Relaxed structures: Rb2NaIrCl6

In Rb2NaIrCl6, a fraction x of the Rb atoms was replaced by Cs. Every composition used one cell of 10 atoms with 2 of these sites, and the atoms and the lattice relaxed.

Rb2NaIrCl6 (Fm-3m), relaxed in PBEsol (our DFT code):
{"group": "Fm-3m", "cell": {"a": 10.077}, "sites": [["Cl", "24e", 0, 0, 0.2683], ["Ir", "4b", 0, 0, 0.5], ["Na", "4a", 0, 0, 0], ["Rb", "8c", 0.25, 0.25, 0.25]]}

Rb2NaIrCl6 (Fm-3m), relaxed in vdW-DF3-opt2 (Quantum ESPRESSO):
{"group": "Fm-3m", "cell": {"a": 10.072}, "sites": [["Cl", "24e", 0, 0, 0.2662], ["Ir", "4b", 0, 0, 0.5], ["Na", "4a", 0, 0, 0], ["Rb", "8c", 0.25, 0.25, 0.25]]}

CsRbNaIrCl6 (F-43m), relaxed in PBEsol (our DFT code):
{"group": "F-43m", "cell": {"a": 10.147}, "sites": [["Cl", "24f", 0, 0, 0.2695], ["Cs", "4d", 0.25, 0.25, 0.75], ["Ir", "4b", 0, 0, 0.5], ["Na", "4a", 0, 0, 0], ["Rb", "4c", 0.25, 0.25, 0.25]]}

CsRbNaIrCl6 (F-43m), relaxed in vdW-DF3-opt2 (Quantum ESPRESSO):
{"group": "F-43m", "cell": {"a": 10.145}, "sites": [["Cl", "24f", 0, 0, 0.2673], ["Cs", "4d", 0.25, 0.25, 0.75], ["Ir", "4b", 0, 0, 0.5], ["Na", "4a", 0, 0, 0], ["Rb", "4c", 0.25, 0.25, 0.25]]}
